Relaxed structures: GeSi3C3Sn

In GeSi3C3Sn, every Si atom was replaced by Mo or Hf. Each began in the structure of GeSi3C3Sn, and the atoms and the lattice relaxed within its symmetry.

GeMo3C3Sn (P3m1), unstable to distortion according to a learned potential, relaxed in PBE (VASP):
{"group": "P3m1", "cell": {"a": 3.492, "c": 11.945}, "sites": [["C", "1a", 0, 0, 0.9474], ["C", "1b", "1/3", "2/3", 0.246], ["C", "1c", "2/3", "1/3", 0.7478], ["Ge", "1a", 0, 0, 0.5387], ["Mo", "1a", 0, 0, 0.7631], ["Mo", "1b", "1/3", "2/3", 0.4098], ["Mo", "1c", "2/3", "1/3", 0.9303], ["Sn", "1a", 0, 0, 0.1689]]}
